Relaxed structures: TaCo3

A uniaxial stress strained TaCo3 along [001]. Positive strain is tensile. The atoms and the rest of the lattice relaxed, so that the only stress is the imposed one.

TaCo3 (Pm-3m), -1% uniaxial strain along [001], relaxed in PBEsol (our DFT code):
{"group": "P4/mmm", "cell": {"a": 3.601, "c": 3.554}, "sites": [["Co", "1c", 0.5, 0.5, 0], ["Co", "2e", 0, 0.5, 0.5], ["Ta", "1a", 0, 0, 0]]}

TaCo3 (Pm-3m), -1% uniaxial strain along [001], relaxed in PBE (GPAW):
{"group": "P4/mmm", "cell": {"a": 3.653, "c": 3.604}, "sites": [["Co", "1c", 0.5, 0.5, 0], ["Co", "2e", 0, 0.5, 0.5], ["Ta", "1a", 0, 0, 0]]}

TaCo3 (Pm-3m), -1% uniaxial strain along [001], relaxed in r2SCAN (our DFT code):
{"group": "P4/mmm", "cell": {"a": 3.612, "c": 3.564}, "sites": [["Co", "1c", 0.5, 0.5, 0], ["Co", "2e", 0, 0.5, 0.5], ["Ta", "1a", 0, 0, 0]]}

TaCo3 (Pm-3m), +1% uniaxial strain along [001], relaxed in PBEsol (our DFT code):
{"group": "P4/mmm", "cell": {"a": 3.578, "c": 3.625}, "sites": [["Co", "1c", 0.5, 0.5, 0], ["Co", "2e", 0, 0.5, 0.5], ["Ta", "1a", 0, 0, 0]]}

TaCo3 (Pm-3m), +1% uniaxial strain along [001], relaxed in PBE (GPAW):
{"group": "P4/mmm", "cell": {"a": 3.629, "c": 3.677}, "sites": [["Co", "1c", 0.5, 0.5, 0], ["Co", "2e", 0, 0.5, 0.5], ["Ta", "1a", 0, 0, 0]]}

TaCo3 (Pm-3m), +1% uniaxial strain along [001], relaxed in r2SCAN (our DFT code):
{"group": "P4/mmm", "cell": {"a": 3.589, "c": 3.636}, "sites": [["Co", "1c", 0.5, 0.5, 0], ["Co", "2e", 0, 0.5, 0.5], ["Ta", "1a", 0, 0, 0]]}

TaCo3 (Pm-3m), +2% uniaxial strain along [001], relaxed in PBEsol (our DFT code):
{"group": "P4/mmm", "cell": {"a": 3.567, "c": 3.661}, "sites": [["Co", "1c", 0.5, 0.5, 0], ["Co", "2e", 0, 0.5, 0.5], ["Ta", "1a", 0, 0, 0]]}

TaCo3 (Pm-3m), +2% uniaxial strain along [001], relaxed in PBE (GPAW):
{"group": "P4/mmm", "cell": {"a": 3.618, "c": 3.713}, "sites": [["Co", "1c", 0.5, 0.5, 0], ["Co", "2e", 0, 0.5, 0.5], ["Ta", "1a", 0, 0, 0]]}

TaCo3 (Pm-3m), +2% uniaxial strain along [001], relaxed in r2SCAN (our DFT code):
{"group": "P4/mmm", "cell": {"a": 3.579, "c": 3.672}, "sites": [["Co", "1c", 0.5, 0.5, 0], ["Co", "2e", 0, 0.5, 0.5], ["Ta", "1a", 0, 0, 0]]}

TaCo3 (Pm-3m), +2% uniaxial strain along [001], other dimensions held, relaxed in PBEsol (our DFT code):
{"group": "P4/mmm", "cell": {"a": 3.589, "c": 3.661}, "sites": [["Co", "1c", 0.5, 0.5, 0], ["Co", "2e", 0, 0.5, 0.5], ["Ta", "1a", 0, 0, 0]]}

TaCo3 (Pm-3m), +2% uniaxial strain along [001], other dimensions held, relaxed in PBE (GPAW):
{"group": "P4/mmm", "cell": {"a": 3.641, "c": 3.713}, "sites": [["Co", "1c", 0.5, 0.5, 0], ["Co", "2e", 0, 0.5, 0.5], ["Ta", "1a", 0, 0, 0]]}

TaCo3 (Pm-3m), +2% uniaxial strain along [001], other dimensions held, relaxed in r2SCAN (our DFT code):
{"group": "P4/mmm", "cell": {"a": 3.6, "c": 3.672}, "sites": [["Co", "1c", 0.5, 0.5, 0], ["Co", "2e", 0, 0.5, 0.5], ["Ta", "1a", 0, 0, 0]]}
